Crystal record: Au2Pd2SnSb (I4mm)

This crystal was modelled from Au2Cu2SnBi (I4mm; itself made from CuAuSn by substitution) by replacing Bi by Sb, then replacing Cu by Pd.

Method
Structure relaxed by r2SCAN in our DFT code. Relaxed separately: PBEsol (our DFT code), the machine-learned potential SevenNet-l3i5 and SOGGA11 (VASP).

Computing times, on virtual CPUs of a shared Intel Xeon server
Method | k-points | One run
r2SCAN (our DFT code) | 9×9×9 | 2.4 min on 1 CPU
PBEsol (our DFT code) | 9×9×9 | 97 s on 1 CPU
SOGGA11 (VASP) | 9×9×9 | not given
LAK (VASP) | 9×9×9 | not given
SevenNet-l3i5 | n/a | under 1 s on 1 CPU
PBEsol+DMFT (w2dynamics) | 10×10×10 | not given
One run is the wall time to compute the 6-atom cell from scratch, at fixed geometry with those k-points, plus any analysis of its bands, orbitals and charges, which differs between methods. DMFT's k-points and times are for primitive cells, which can have fewer atoms, and one run covers its bands and all the iterations of its loop.

SOGGA11 is a GGA of the Minnesota family, which keeps the gradient expansion to second order and was otherwise fitted to molecules. The density of states is a broadened average over interpolated bands, and can be 20% or more from the value at the Fermi level itself.

Structure
{"space_group": "I4mm (No. 107)", "abc_angstrom": [4.195, 4.195, 13.101], "angles": [90, 90, 90], "sites": [["Pd", "4b", 0, 0.5, 0.0004], ["Sn", "2a", 0, 0, 0.6452], ["Au", "2a", 0, 0, 0.1471], ["Au", "2a", 0, 0, 0.8517], ["Sb", "2a", 0, 0, 0.3552]]}

Properties
Property | r2SCAN | PBEsol | SevenNet-l3i5 | SOGGA11
Formation energy (eV/atom) | −0.247 | −0.281 | −0.265 | −0.305
Volume per atom (Å³) | 19.22 | 18.76 | 20.13 | 19.37
Bulk modulus (GPa) | n/a | 126 | 96 | n/a
Density of states at E_F (states/eV per atom) | 0.44 | 0.46 | n/a | 0.47
Shear modulus (GPa) | n/a | 26 | 18 | n/a
Debye temperature from elasticity (K) | n/a | 184 | 156 | n/a
Highest phonon at Γ (cm⁻¹) | 165 | 170 | 147 | n/a

It has no band gap in r2SCAN, and the states at the Fermi level are mainly Pd d, Sb p and Sn p. Dynamical mean-field theory (PBEsol+DMFT in w2dynamics; U = 5.1 eV and J = 0.7 eV on Pd d; a static U of 2 eV on Sb p) describes the paramagnet at 600 K. Such results depend on U and J, and some true Mott insulators stay metals. The paramagnet is a Fermi liquid. It has a mass enhancement of 1.0 and no large unscreened d moment.

Stability
At 0 K, r2SCAN finds no imaginary vibration at the zone centre, though SevenNet-l3i5 finds a vibration that is very soft or unstable.